Tetragonal SnCd2HgS4 from first principles

SnCd2HgS4 was built from MgCd2HgS4 (I-42m) by replacing Mg by Sn.

We optimised the atoms and lattice with plane-wave HSE06 in VASP, keeping the symmetry. For comparison we relaxed it with r2SCAN (VASP) and the machine-learned potential PET-OMat-S.

Computing times, on virtual CPUs of a shared Intel Xeon server
Method | k-points | One run
HSE06 (VASP) | 2×2×2 | 4.2 min on 2 CPUs
r2SCAN (VASP) | 6×6×6 | 3.5 min on 6 CPUs
r2SCAN+D3(BJ) (VASP) | 6×6×6 | 9.1 min on 1 CPU
rMS-RPBEl (VASP) | 6×6×6 | 3.7 min on 2 CPUs
MN15 (VASP) | 3×3×3 | 4.5 min on 12 CPUs
PET-OMat-S | n/a | under 1 s on 1 CPU
One run is the wall time to compute the 8-atom cell from scratch, at fixed geometry with those k-points, plus any analysis of its bands, orbitals and charges, which differs between methods. Semilocal runs correct the energies, forces and stresses of HSE06 (VASP) and MN15 (VASP) for a coarse k-mesh, and a single run's time leaves them out.

Spin-orbit coupling is left out of the properties listed below, though the crystal holds Hg. The formation energy's elemental references include the S8 molecule. Optical values are for the mean permittivity over polarisations, from direct transitions, broadened by 0.1 eV or more, and lack excitons, local fields and phonons. They have a k-mesh of their own (10×10×10), which can leave them a few per cent off. For HSE06 they come from its own bands, often on a coarser mesh. The onset of absorption is not the band gap. In tests on known crystals, it was typically 23% too low in PBEsol and 8% too low in r2SCAN, but 9% too high with the hybrid HSE06. In tests on transparent crystals, the index at 589 nm was typically 11% too high in PBEsol and 6% too high in r2SCAN, and 3 or 4% off with the hybrid HSE06. The HSE06 k-mesh is coarse, which can put its gap about 0.1 eV off.

{"space_group": "I-42m (No. 121)", "abc_angstrom": [6.041, 6.041, 12.109], "angles": [90, 90, 90], "sites": [["Sn", "2a", 0, 0, 0], ["S", "8i", 0.2349, 0.2349, 0.3673], ["Cd", "4d", 0, 0.5, 0.25], ["Hg", "2b", 0, 0, 0.5]]}

Cd has 4 S at 2.57 Å; Sn has 4 S at 2.78 Å; Hg has 4 S at 2.57 Å.

Property | Method and value
Band gap (eV) | HSE06 gives 1.89, r2SCAN gives 1.40
Formation energy (eV/atom) | HSE06 gives −0.422, r2SCAN gives −0.454, PET-OMat-S gives −0.386
Volume per atom (Å³) | HSE06 gives 27.62, r2SCAN gives 27.57, PET-OMat-S gives 28.32
Onset of strong absorption (10 per μm), in eV | HSE06 gives 2.19, r2SCAN gives 1.69
Reflectance at 589 nm (%) | HSE06 gives 28.6, r2SCAN gives 16.5
Refractive index at 589 nm | HSE06 gives 3.29, r2SCAN gives 1.97

In HSE06 the gap is indirect; the valence edge is mainly S p and Sn s. The hybrid MN15 in the program VASP disagrees on the onset of strong absorption (10 per μm), giving 3.62 eV.

At 0 K, local-orbital PBEsol in the program SIESTA finds no imaginary vibration at the zone centre, though PET-OMat-S finds it unstable against strain.